Crystal record: Ru3Nb3CN5 (P4mm)

Ru3Nb3CN5 was modelled from Ta3Nb3CN5 (P4mm; itself made from NbN by substitution) by replacing Ta by Ru.

The geometry is from PBEsol (Quantum ESPRESSO, 50 Ry cutoff) under symmetry constraints. Values from the machine-learned potential PET-OMat-S and r2SCAN (VASP) follow a separate relaxation.

Computing times, on virtual CPUs of a shared server
Method | k-points | One run
PBEsol (Quantum ESPRESSO) | 11×11×3 | 8.5 min on 8 CPUs
r2SCAN (VASP) | 11×11×3 | not given
PET-OMat-S | n/a | under 1 s on 1 CPU
One run is the wall time to compute the 12-atom cell from scratch, at fixed geometry with those k-points, plus any analysis of its bands, orbitals and charges, which differs between methods.

A machine-learned potential finds that this structure, once disturbed, distorts and gains at least 25 meV per atom. The formation energy's elemental references include diamond-cubic C. The density of states is a broadened average over interpolated bands, and can be 20% or more from the value at the Fermi level itself. The spins were started parallel, and another order may lie lower.

data_Ru3Nb3CN5
_symmetry_space_group_name_H-M 'P4mm'
_symmetry_Int_Tables_number 99
_cell_length_a 3.03
_cell_length_b 3.03
_cell_length_c 13.198
_cell_angle_alpha 90
_cell_angle_beta 90
_cell_angle_gamma 90
loop_
_atom_site_label
_atom_site_fract_x
_atom_site_fract_y
_atom_site_fract_z
C1 0 0 0.6784
N1 0 0 0.0159
N2 0.5 0.5 0.1523
N3 0 0 0.3366
N4 0.5 0.5 0.4936
N5 0.5 0.5 0.8273
Nb1 0.5 0.5 0.3104
Nb2 0 0 0.5183
Nb3 0 0 0.8445
Ru1 0 0 0.1716
Ru2 0.5 0.5 0.6597
Ru3 0.5 0.5 0.9915

Property | Method and value
Formation energy (eV/atom) | PBEsol gives −0.318, PET-OMat-S gives −0.157
Spin moment per atom (μB) | PBEsol gives 0.00, r2SCAN gives 0.05
Volume per atom (Å³) | PBEsol gives 10.09, PET-OMat-S gives 10.51, r2SCAN gives 10.55
Density of states within 0.4 eV of E_F (states/eV per atom) | PBEsol gives 0.52, r2SCAN gives 0.44

It has no band gap in PBEsol, and the states at the Fermi level are mainly Ru d and Nb d.

At 0 K, PET-OMat-S finds it unstable, with imaginary vibration at the zone centre (down to 207i cm⁻¹).